SrSbO2Cl (Cmcm)

The starting structure is a calculated one, made by putting other elements into a structure from the Materials Project or the Crystallography Open Database and relaxing it with the learned potential PET-OMat.

Structure relaxed by r2SCAN in our DFT code. Also run on that structure: the hybrid HSE06 (our DFT code). Relaxed separately: PBEsol (our DFT code) and the machine-learned potential MACE-MPA-0.

Computing times, on virtual CPUs of a shared AMD EPYC server
Method | k-points | One run
r2SCAN (our DFT code) | 5×5×4 | 42 s on 1 CPU
PBEsol (our DFT code) | 5×5×4 | 23 s on 1 CPU
r2SCAN+D3(BJ)-ATM (our DFT code) | 5×5×4 | 29 s on 1 CPU
HSE06 (our DFT code) | 3×3×3 | 44 s on 1 CPU
PBEsol0 (our DFT code) | 3×3×3 | 40 s on 1 CPU
HSE06+BSE (VASP) | 6×6×5 | not given
MACE-MPA-0 | n/a | under 1 s on 1 CPU
One run is the wall time to compute the 10-atom cell from scratch, at fixed geometry with those k-points, plus any analysis of its bands, orbitals and charges, which differs between methods. The time of a method with +BSE in its name includes its semilocal bands and screening, but not the run whose gap it borrows.

Spin-orbit coupling is left out of the properties listed below, though the crystal holds Sb.

Orthorhombic, Cmcm (No. 63), with a = 5.674 Å, b = 12.154 Å, c = 5.458 Å
O 8e (0.275, 0, 0)
Cl 4c (0, 0.2437, 1/4)
Sr 4c (0, 0.1215, 3/4)
Sb 4c (0, 0.5753, 1/4)

Sr has 4 Cl at 3.11 to 3.28 and 4 O at 2.55 Å; Sb has 4 O at 2.08 Å.

Band gap (eV): r2SCAN gives 3.60, HSE06 gives 4.21, PBEsol gives 3.12
Formation energy (eV/atom): r2SCAN gives −2.320, PBEsol gives −2.165, MACE-MPA-0 gives −2.252
Volume per atom (Å³): r2SCAN gives 18.82, PBEsol gives 18.32, MACE-MPA-0 gives 19.57
Mean static permittivity: r2SCAN gives 11.3, PBEsol gives 12.6
Bulk modulus (GPa): PBEsol gives 54, MACE-MPA-0 gives 46
Harmonic-mean electron mass (m_e): r2SCAN gives 0.730, PBEsol gives 0.687
Harmonic-mean hole mass (m_e): r2SCAN gives 2.55, PBEsol gives 2.47
Long-wavelength refractive index: r2SCAN gives 1.95, PBEsol gives 2.06
Shear modulus (GPa): PBEsol gives 28, MACE-MPA-0 gives 25
Debye temperature from elasticity (K): PBEsol gives 295, MACE-MPA-0 gives 283

In r2SCAN the gap is indirect; the conduction edge is mainly Sb p. Excitons were added by the Bethe-Salpeter equation (HSE06+BSE, in VASP), on PBEsol bands moved rigidly to the gap of HSE06. In tests, such excitons' binding energies lay up to 35% above those of published calculations. The ions are held still. In a polar crystal their screening weakens the real binding, at times severalfold if it is well under 1 eV. The equation's k-mesh and limited bands can put its refractive index 5% off, or 10% near the absorption edge. HSE06's gap is often 1 to 3 eV too narrow in a wide-gap crystal, and about 1 eV in a thin film, which puts the excitons too low by as much, and an index up to 15% too high. In HSE06+BSE, the lowest direct exciton's binding energy is 0.67 eV and the mean refractive index at 589 nm is 2.16. The binding energy counts from the smallest direct gap, and that exciton is dark or weak.

At 0 K, r2SCAN finds no imaginary vibration at the zone centre.